Relaxed structures: HFeO2

Films of HFeO2 with (100) faces were cut to different thicknesses. Each has the bulk's composition, and bare surfaces. The in-plane lattice was held at the bulk's, and all atoms relaxed.

HFeO2 (Pmn21), spin-polarized, relaxed in r2SCAN (VASP):
{"group": "Pmn2_1", "cell": {"a": 3.011, "b": 4.444, "c": 5.0}, "sites": [["Fe", "2a", 0, 0.7239, 0.0092], ["H", "2a", 0, 0.8112, 0.4905], ["O", "2a", 0, 0.5082, 0.6636], ["O", "2a", 0, 0.9916, 0.3684]]}

The (100) surface of HFeO2 (Pmn21), 8.3 Å film, spin-polarized, relaxed in r2SCAN (VASP):
24
Lattice="4.448 0 0 0 4.9987 0 0 0 19.9453" pbc="T T F"
H 0.83 2.641 5.946
O 2.15 1.472 6.15
O 0.154 3.326 6.183
Fe 1.111 4.982 6.516
Fe 3.255 2.305 7.459
O 4.403 0.706 7.807
O 2.364 4.171 7.788
H 3.195 4.765 7.825
H 0.899 2.631 9.127
O 2.211 1.714 9.157
O 0.093 3.234 9.161
Fe 1.152 0.068 9.405
Fe 3.296 2.567 10.54
H 3.549 0.131 10.818
O 4.355 0.735 10.784
O 2.237 4.214 10.789
H 1.253 2.266 12.12
O 0.045 3.205 12.138
O 2.084 1.672 12.158
Fe 1.193 4.805 12.487
Fe 3.337 2.482 13.43
O 4.294 0.826 13.762
O 2.298 3.971 13.796
H 3.618 0.142 13.999

The (100) surface of HFeO2 (Pmn21), 8.3 Å film, spin-polarized, relaxed in PBEsol (Quantum ESPRESSO) (doubtful):
24
Lattice="4.1953 0 0 0 4.689 0 0 0 19.9453" pbc="T T F"
H 0.865 2.416 5.952
O 0.113 3.119 6.138
O 2.02 1.463 6.154
Fe 1.063 4.672 6.559
Fe 3.103 2.258 7.5
O 4.12 0.657 7.991
O 2.199 3.93 7.982
H 3.156 4.616 8.025
H 0.937 2.352 9.238
O 0.074 3.009 9.239
O 2.049 1.572 9.254
Fe 1.08 4.656 9.337
Fe 3.115 2.311 10.609
H 3.258 0.008 10.708
O 4.122 0.665 10.706
O 2.146 3.916 10.692
H 1.04 2.272 11.921
O 1.996 1.586 11.964
O 0.075 3.002 11.955
Fe 1.092 4.603 12.445
Fe 3.132 2.328 13.386
O 4.082 0.774 13.808
O 2.175 3.808 13.791
H 3.33 0.072 13.994
